Relaxed structures: ZnGa2S4

In ZnGa2S4, one S atom in 20 was replaced by N or Cl. All runs used one cell of 35 atoms, in which the atoms and the lattice relaxed.

N substituting for S in ZnGa2S4 (I-4), 1 in 20, spin-polarized, relaxed in r2SCAN:
35
Lattice="2.6726 7.931 -5.1946 7.9132 -2.6284 5.1644 -2.6567 -7.9041 -5.1449" pbc="T T T"
Ga 0.03 0.034 -10.323
Ga 0.08 -2.76 -7.852
Zn 2.66 0.076 -7.72
S 1.281 -1.356 -6.487
S -1.256 -3.971 -6.414
S 4.047 1.396 -6.366
Ga 2.654 -2.634 -5.193
Ga 2.725 2.758 -5.086
S -1.323 -6.498 -3.901
S 1.317 -3.994 -3.937
S 6.641 -4.019 -3.949
S 3.993 -1.272 -3.948
S 1.36 1.29 -3.949
S 6.615 1.351 -3.948
N 3.638 3.721 -3.679
Zn 5.14 2.775 -2.758
Ga 2.641 -5.242 -2.563
Zn 0.005 -2.62 -2.583
Zn 5.323 -2.641 -2.585
Ga 2.662 -0.008 -2.587
Ga 7.936 0.081 -2.572
S 6.624 3.944 -1.352
S 3.921 1.361 -1.28
S 3.88 -9.212 -1.204
S 3.908 -3.905 -1.21
S 1.392 -1.333 -1.215
S 6.679 -1.286 -1.244
S 9.238 1.398 -1.218
Ga 5.304 -5.251 -0.008
Ga 5.291 0.044 -0.023
S 6.635 -3.862 1.217
S 3.955 -1.317 1.239
S 6.629 1.396 1.231
Ga 5.272 -2.628 2.571
Zn 7.914 -0.013 2.581

N substituting for S in ZnGa2S4 (I-4), 1 in 20, spin-polarized, relaxed in PBEsol:
35
Lattice="2.6383 7.8454 -5.1668 7.8298 -2.6052 5.1383 -2.6235 -7.8198 -5.1195" pbc="T T T"
Ga 0.027 0.031 -10.271
Ga 0.094 -2.747 -7.828
Zn 2.629 0.07 -7.681
S -1.221 -3.961 -6.355
S 1.241 -1.317 -6.437
S 4.02 1.344 -6.316
Ga 2.626 -2.607 -5.168
Ga 2.707 2.741 -5.059
S -1.271 -6.407 -3.904
S 1.273 -3.975 -3.935
S 6.54 -4.002 -3.944
S 3.984 -1.239 -3.945
S 1.31 1.256 -3.949
S 6.51 1.316 -3.942
N 3.618 3.684 -3.673
Zn 5.072 2.755 -2.751
Zn 0.006 -2.593 -2.571
Zn 5.269 -2.617 -2.572
Ga 2.631 -0.01 -2.576
Ga 7.853 0.078 -2.561
Ga 2.616 -5.191 -2.549
S 3.857 1.373 -1.25
S 6.566 3.86 -1.326
S 3.818 -9.084 -1.175
S 3.848 -3.831 -1.187
S 1.398 -1.35 -1.191
S 6.634 -1.309 -1.219
S 9.114 1.411 -1.193
Ga 5.249 -5.194 -0.01
Ga 5.237 0.038 -0.021
S 6.6 -3.799 1.196
S 3.881 -1.327 1.216
S 6.592 1.398 1.209
Ga 5.215 -2.604 2.561
Zn 7.829 -0.018 2.573

Cl substituting for S in ZnGa2S4 (I-4), 1 in 20, spin-polarized, relaxed in r2SCAN:
35
Lattice="2.6194 8.0085 -5.1742 8.0099 -2.7178 5.1775 -2.5892 -8.0752 -5.2607" pbc="T T T"
Zn 2.678 -0.135 -7.893
Ga 0.025 -2.581 -7.828
S 4.104 1.178 -6.583
S 1.308 -1.236 -6.373
S 1.348 3.901 -6.428
Ga 2.681 2.411 -5.353
Ga 7.973 -2.743 -5.259
Ga 2.657 -2.656 -5.232
Cl 4.214 3.641 -4.181
S -1.279 -6.7 -4.007
S 1.37 -4.073 -3.98
S 6.594 -4.037 -4.02
S 3.984 -1.297 -3.943
S 6.7 1.167 -3.924
S 1.35 1.318 -3.891
Ga 2.739 -5.396 -2.699
Zn 0.04 -2.698 -2.609
Zn 5.341 -2.681 -2.633
Ga 8.05 -0.131 -2.619
Ga 2.649 -0.043 -2.58
Zn 5.467 2.473 -2.487
S 4.036 -9.413 -1.381
S 6.741 -6.709 -1.272
S 4.004 -4.087 -1.317
S 6.714 -1.389 -1.242
S 1.335 -1.331 -1.214
S 3.936 1.297 -1.222
S 6.607 4.061 -1.249
Ga 5.358 -5.423 -0.037
Ga 5.333 -0.047 -0.001
S 3.989 -1.449 1.2
S 6.651 1.373 1.209
S 6.658 -4.047 1.258
Ga 5.344 -2.698 2.563
Zn 8.018 0.058 2.595

Cl substituting for S in ZnGa2S4 (I-4), 1 in 20, spin-polarized, relaxed in PBEsol:
35
Lattice="2.5994 7.9354 -5.149 7.9257 -2.6803 5.1603 -2.5811 -7.9943 -5.2298" pbc="T T T"
Ga 0.04 -2.548 -7.782
Zn 2.648 -0.113 -7.842
S 4.083 1.157 -6.517
S -1.238 -3.984 -6.408
S 1.3 3.902 -6.388
S 1.284 -1.179 -6.31
Ga 2.624 2.393 -5.329
Ga 7.883 -2.703 -5.224
Ga 2.634 -2.62 -5.192
Cl 4.117 3.667 -4.117
S -1.249 -6.615 -4.004
S 1.318 -4.046 -3.978
S 6.495 -4.022 -4.015
S 3.984 -1.259 -3.934
S 6.583 1.158 -3.924
S 1.285 1.274 -3.891
Ga 2.701 -5.331 -2.676
Zn 0.032 -2.67 -2.599
Zn 5.285 -2.66 -2.608
Ga 7.95 -0.112 -2.607
Ga 2.623 -0.038 -2.568
Zn 5.402 2.466 -2.466
S 3.955 -9.279 -1.341
S 3.927 -4.005 -1.275
S 6.661 -1.398 -1.215
S 1.341 -1.349 -1.196
S 3.869 1.323 -1.192
S 6.577 3.998 -1.217
Ga 5.296 -5.361 -0.031
Ga 5.276 -0.038 0.003
S 6.62 -3.977 1.233
S 3.917 -1.446 1.183
S 6.616 1.386 1.19
Ga 5.292 -2.662 2.555
Zn 7.936 0.064 2.589
